Relaxed structures: V3Si

A uniaxial stress strained V3Si along [111]. Positive strain is tensile. The atoms and the rest of the lattice relaxed, so that the only stress is the imposed one.

V3Si (Pm-3n), -0.8% uniaxial strain along [111], relaxed in r2SCAN (our DFT code):
{"group": "R-3c", "cell": {"a": 6.636, "c": 8.038}, "sites": [["Si", "6b", 0, 0, 0], ["V", "18e", 0, 0.2521, 0.75]]}

V3Si (Pm-3n), -0.8% uniaxial strain along [111], relaxed in PBEsol (our DFT code):
{"group": "R-3c", "cell": {"a": 6.595, "c": 7.989}, "sites": [["Si", "6b", 0, 0, 0], ["V", "18e", 0, 0.2521, 0.75]]}

V3Si (Pm-3n), -0.8% uniaxial strain along [111], relaxed in AM05 (VASP):
{"group": "R-3c", "cell": {"a": 6.594, "c": 7.986}, "sites": [["Si", "6b", 0, 0, 0], ["V", "18e", 0, 0.2522, 0.75]]}

V3Si (Pm-3n), -0.8% uniaxial strain along [111], relaxed in rMS-RPBEl (VASP):
{"group": "R-3c", "cell": {"a": 6.666, "c": 8.064}, "sites": [["Si", "6b", 0, 0, 0], ["V", "18e", 0, 0.2547, 0.75]]}

V3Si (Pm-3n), -0.8% uniaxial strain along [111], relaxed in HSE06 (our DFT code):
{"group": "R-3c", "cell": {"a": 6.617, "c": 8.015}, "sites": [["Si", "6b", 0, 0, 0], ["V", "18e", 0, 0.2521, 0.75]]}

V3Si (Pm-3n), +0.8% uniaxial strain along [111], relaxed in r2SCAN (our DFT code):
{"group": "R-3c", "cell": {"a": 6.596, "c": 8.167}, "sites": [["Si", "6b", 0, 0, 0], ["V", "18e", 0, 0.248, 0.75]]}

V3Si (Pm-3n), +0.8% uniaxial strain along [111], relaxed in PBEsol (our DFT code):
{"group": "R-3c", "cell": {"a": 6.556, "c": 8.118}, "sites": [["Si", "6b", 0, 0, 0], ["V", "18e", 0, 0.2476, 0.75]]}

V3Si (Pm-3n), +0.8% uniaxial strain along [111], relaxed in AM05 (VASP):
{"group": "R-3c", "cell": {"a": 6.553, "c": 8.115}, "sites": [["Si", "6b", 0, 0, 0], ["V", "18e", 0, 0.2475, 0.75]]}

V3Si (Pm-3n), +0.8% uniaxial strain along [111], relaxed in rMS-RPBEl (VASP):
{"group": "R-3c", "cell": {"a": 6.614, "c": 8.194}, "sites": [["Si", "6b", 0, 0, 0], ["V", "18e", 0, 0.2452, 0.75]]}

V3Si (Pm-3n), +0.8% uniaxial strain along [111], relaxed in HSE06 (our DFT code):
{"group": "R-3c", "cell": {"a": 6.578, "c": 8.144}, "sites": [["Si", "6b", 0, 0, 0], ["V", "18e", 0, 0.2486, 0.75]]}

V3Si (Pm-3n), +1.6% uniaxial strain along [111], relaxed in r2SCAN (our DFT code):
{"group": "R-3c", "cell": {"a": 6.578, "c": 8.232}, "sites": [["Si", "6b", 0, 0, 0], ["V", "18e", 0, 0.2464, 0.75]]}

V3Si (Pm-3n), +1.6% uniaxial strain along [111], relaxed in PBEsol (our DFT code):
{"group": "R-3c", "cell": {"a": 6.538, "c": 8.182}, "sites": [["Si", "6b", 0, 0, 0], ["V", "18e", 0, 0.246, 0.75]]}

V3Si (Pm-3n), +1.6% uniaxial strain along [111], relaxed in AM05 (VASP):
{"group": "R-3c", "cell": {"a": 6.536, "c": 8.18}, "sites": [["Si", "6b", 0, 0, 0], ["V", "18e", 0, 0.2459, 0.75]]}

V3Si (Pm-3n), +1.6% uniaxial strain along [111], relaxed in rMS-RPBEl (VASP):
{"group": "R-3c", "cell": {"a": 6.601, "c": 8.259}, "sites": [["Si", "6b", 0, 0, 0], ["V", "18e", 0, 0.2436, 0.75]]}

V3Si (Pm-3n), +1.6% uniaxial strain along [111], relaxed in HSE06 (our DFT code):
{"group": "R-3c", "cell": {"a": 6.558, "c": 8.209}, "sites": [["Si", "6b", 0, 0, 0], ["V", "18e", 0, 0.2467, 0.75]]}

V3Si (Pm-3n), +1.6% uniaxial strain along [111], relaxed in rev-vdW-DF2 (CP2K):
{"group": "R-3c", "cell": {"a": 6.591, "c": 8.249}, "sites": [["Si", "6b", 0, 0, 0], ["V", "18e", 0, 0.2461, 0.75]]}

V3Si (Pm-3n), +1.6% uniaxial strain along [111], other dimensions held, relaxed in r2SCAN (our DFT code):
{"group": "R-3c", "cell": {"a": 6.616, "c": 8.232}, "sites": [["Si", "6b", 0, 0, 0], ["V", "18e", 0, 0.2472, 0.75]]}

V3Si (Pm-3n), +1.6% uniaxial strain along [111], other dimensions held, relaxed in rMS-RPBEl (VASP):
{"group": "R-3c", "cell": {"a": 6.637, "c": 8.259}, "sites": [["Si", "6b", 0, 0, 0], ["V", "18e", 0, 0.2432, 0.75]]}
